Relaxed structures: Au2Pb

In Au2Pb, every Pb atom was replaced by Na, Ge or Bi. Each began in the structure of Au2Pb, and the atoms and the lattice relaxed within its symmetry.

Au2Na (Fd-3m), relaxed in r2SCAN (VASP):
{"group": "Fd-3m", "origin": 2, "cell": {"a": 7.851}, "sites": [["Au", "16c", 0, 0, 0], ["Na", "8b", 0.125, 0.125, 0.625]]}

Au2Ge (Fd-3m), unstable to distortion according to a learned potential, relaxed in r2SCAN (VASP):
{"group": "Fd-3m", "origin": 2, "cell": {"a": 7.786}, "sites": [["Au", "16d", 0, 0, 0.5], ["Ge", "8a", 0.125, 0.125, 0.125]]}

Au2Ge (Fd-3m), unstable to distortion according to a learned potential, relaxed in PBEsol (GPAW):
{"group": "Fd-3m", "origin": 2, "cell": {"a": 7.743}, "sites": [["Au", "16c", 0, 0, 0], ["Ge", "8b", 0.125, 0.125, 0.625]]}

Au2Na (Fd-3m), held on the lattice of Au2Pb, relaxed in r2SCAN (VASP):
{"group": "Fd-3m", "origin": 2, "cell": {"a": 8.044}, "sites": [["Au", "16c", 0, 0, 0], ["Na", "8b", 0.125, 0.125, 0.625]]}

Au2Na (Fd-3m), held on the lattice of Au2Pb, relaxed in PBEsol (GPAW):
{"group": "Fd-3m", "origin": 2, "cell": {"a": 7.975}, "sites": [["Au", "16c", 0, 0, 0], ["Na", "8b", 0.125, 0.125, 0.625]]}
